Relaxed structures: AgPS

Hydrostatic pressure was applied to AgPS. The atoms and the lattice relaxed at each pressure.

AgPS (Pnma), relaxed in PBEsol (VASP):
{"group": "Pnma", "cell": {"a": 11.817, "b": 3.515, "c": 5.796}, "sites": [["Ag", "4c", 0.1491, 0.25, 0.0901], ["P", "4c", 0.0027, 0.25, 0.3722], ["S", "4c", 0.1588, 0.75, 0.7724]]}

AgPS (Pnma), at 0.5 GPa, relaxed in HSE06 (VASP):
{"group": "Pnma", "cell": {"a": 11.984, "b": 3.523, "c": 5.898}, "sites": [["Ag", "4c", 0.1478, 0.25, 0.0893], ["P", "4c", 0.0015, 0.25, 0.376], ["S", "4c", 0.1555, 0.75, 0.7645]]}

AgPS (Pnma), at 0.5 GPa, relaxed in PBEsol (VASP):
{"group": "Pnma", "cell": {"a": 11.797, "b": 3.501, "c": 5.785}, "sites": [["Ag", "4c", 0.1488, 0.25, 0.09], ["P", "4c", 0.0026, 0.25, 0.3721], ["S", "4c", 0.1592, 0.75, 0.7718]]}

AgPS (Pnma), at 0.5 GPa, relaxed in r2SCAN (VASP):
{"group": "Pnma", "cell": {"a": 11.963, "b": 3.52, "c": 5.852}, "sites": [["Ag", "4c", 0.1459, 0.25, 0.0916], ["P", "4c", 0.0009, 0.25, 0.3739], ["S", "4c", 0.1577, 0.75, 0.7652]]}

AgPS (Pnma), at 1 GPa, relaxed in HSE06 (VASP):
{"group": "Pnma", "cell": {"a": 11.958, "b": 3.51, "c": 5.883}, "sites": [["Ag", "4c", 0.1475, 0.25, 0.0893], ["P", "4c", 0.0014, 0.25, 0.3759], ["S", "4c", 0.156, 0.75, 0.7642]]}

AgPS (Pnma), at 1 GPa, relaxed in PBEsol (VASP):
{"group": "Pnma", "cell": {"a": 11.781, "b": 3.487, "c": 5.773}, "sites": [["Ag", "4c", 0.1485, 0.25, 0.0899], ["P", "4c", 0.0025, 0.25, 0.372], ["S", "4c", 0.1595, 0.75, 0.7712]]}

AgPS (Pnma), at 1 GPa, relaxed in r2SCAN (VASP):
{"group": "Pnma", "cell": {"a": 11.941, "b": 3.507, "c": 5.839}, "sites": [["Ag", "4c", 0.1457, 0.25, 0.0914], ["P", "4c", 0.0008, 0.25, 0.3738], ["S", "4c", 0.1582, 0.75, 0.7647]]}

AgPS (Pnma), at 1.5 GPa, relaxed in HSE06 (VASP):
{"group": "Pnma", "cell": {"a": 11.935, "b": 3.497, "c": 5.869}, "sites": [["Ag", "4c", 0.1473, 0.25, 0.0892], ["P", "4c", 0.0013, 0.25, 0.3757], ["S", "4c", 0.1564, 0.75, 0.7638]]}

AgPS (Pnma), at 1.5 GPa, relaxed in PBEsol (VASP):
{"group": "Pnma", "cell": {"a": 11.764, "b": 3.474, "c": 5.761}, "sites": [["Ag", "4c", 0.1482, 0.25, 0.0898], ["P", "4c", 0.0024, 0.25, 0.372], ["S", "4c", 0.1599, 0.75, 0.7705]]}

AgPS (Pnma), at 1.5 GPa, relaxed in r2SCAN (VASP):
{"group": "Pnma", "cell": {"a": 11.921, "b": 3.494, "c": 5.825}, "sites": [["Ag", "4c", 0.1454, 0.25, 0.0913], ["P", "4c", 0.0007, 0.25, 0.3737], ["S", "4c", 0.1586, 0.75, 0.7641]]}

AgPS (Pnma), at 2 GPa, relaxed in HSE06 (VASP):
{"group": "Pnma", "cell": {"a": 11.913, "b": 3.485, "c": 5.855}, "sites": [["Ag", "4c", 0.1471, 0.25, 0.0892], ["P", "4c", 0.0012, 0.25, 0.3756], ["S", "4c", 0.1568, 0.75, 0.7634]]}

AgPS (Pnma), at 2 GPa, relaxed in PBEsol (VASP):
{"group": "Pnma", "cell": {"a": 11.747, "b": 3.461, "c": 5.75}, "sites": [["Ag", "4c", 0.1479, 0.25, 0.0895], ["P", "4c", 0.0023, 0.25, 0.3719], ["S", "4c", 0.1603, 0.75, 0.7698]]}

AgPS (Pnma), at 2 GPa, relaxed in r2SCAN (VASP):
{"group": "Pnma", "cell": {"a": 11.902, "b": 3.482, "c": 5.812}, "sites": [["Ag", "4c", 0.1451, 0.25, 0.0911], ["P", "4c", 0.0005, 0.25, 0.3736], ["S", "4c", 0.159, 0.75, 0.7636]]}
